Computed properties of Na3AgSb4Se7S (Cm)

Na3AgSb4Se7S was derived from AgBiSe2 (R-3m) by replacing 12.5% of the Se by S in an ordered pattern, then replacing Bi by Sb, then replacing 75% of the Ag by Na in an ordered pattern.

PBEsol: plane-wave DFT, gave the structure
PET-OMat-S: machine-learned potential, relaxed for itself
r2SCAN+D3(BJ): meta-GGA DFT, at the PBEsol geometry

Computing times, on virtual CPUs of a shared Intel Xeon (Granite Rapids) server
Method | k-points | One run
PBEsol | 4×4×4 | 3.2 min on 2 CPUs
r2SCAN+D3(BJ) | 4×4×4 | 3.5 min on 2 CPUs
PET-OMat-S | n/a | under 1 s on 1 CPU
One run is the wall time to compute the 16-atom cell from scratch, at fixed geometry with those k-points, plus any analysis of its bands, orbitals and charges, which differs between methods.

The formation energy's elemental references include the S8 molecule.

data_Na3AgSb4Se7S
_symmetry_space_group_name_H-M 'Cm'
_symmetry_Int_Tables_number 8
_cell_length_a 14.093
_cell_length_b 8.101
_cell_length_c 8.216
_cell_angle_alpha 90
_cell_angle_beta 123.99
_cell_angle_gamma 90
loop_
_atom_site_label
_atom_site_fract_x
_atom_site_fract_y
_atom_site_fract_z
S1 0.248 0 0.7293
Se1 0.4978 0.2439 0.7484
Se2 0.7471 0 0.7433
Se3 0.0075 0.2574 0.2576
Se4 0.7591 0 0.2656
Se5 0.2575 0 0.2649
Na1 0.0022 0 0.0038
Na2 0.2518 0.2405 0.9937
Ag1 0.4719 0 0.9804
Sb1 0.2507 0.2466 0.5041
Sb2 0.9951 0 0.499
Sb3 0.5034 0 0.5061

Method | Band gap (eV) | Formation energy (eV/atom) | Volume per atom (Å³) | Bulk modulus (GPa)
PBEsol | 0.21 | −0.512 | 24.31 | n/a
PET-OMat-S | n/a | −0.516 | 26.18 | 19
r2SCAN+D3(BJ) | 0.53 | n/a | n/a | n/a

At 0 K, PET-OMat-S finds no imaginary vibration at the zone centre. Its PBEsol energy of mixing from Ag4Sb4Se7S and Na4Sb4Se7S in the R3m structure is +9 meV/atom.